Relaxed structures: AlB2N3

In AlB2N3, every Al atom was replaced by Sc, In or Sb. Each began in the structure of AlB2N3, and the atoms and the lattice relaxed within its symmetry.

AlB2N3 (P-3m1), unstable to distortion according to a learned potential, relaxed in rev-vdW-DF2 (VASP):
{"group": "P-3m1", "cell": {"a": 2.711, "c": 20.531}, "sites": [["Al", "2c", 0, 0, 0.406], ["B", "2c", 0, 0, 0.0799], ["B", "2c", 0, 0, 0.2398], ["N", "2d", "1/3", "2/3", 0.2397], ["N", "2d", "1/3", "2/3", 0.568], ["N", "2d", "1/3", "2/3", 0.9201]]}

ScB2N3 (P-3m1), held on the lattice of AlB2N3, relaxed in rev-vdW-DF2 (VASP):
{"group": "P-3m1", "cell": {"a": 2.711, "c": 20.518}, "sites": [["B", "2c", 0, 0, 0.0768], ["B", "2c", 0, 0, 0.2279], ["N", "2d", "1/3", "2/3", 0.2285], ["N", "2d", "1/3", "2/3", 0.5613], ["N", "2d", "1/3", "2/3", 0.923], ["Sc", "2c", 0, 0, 0.3858]]}
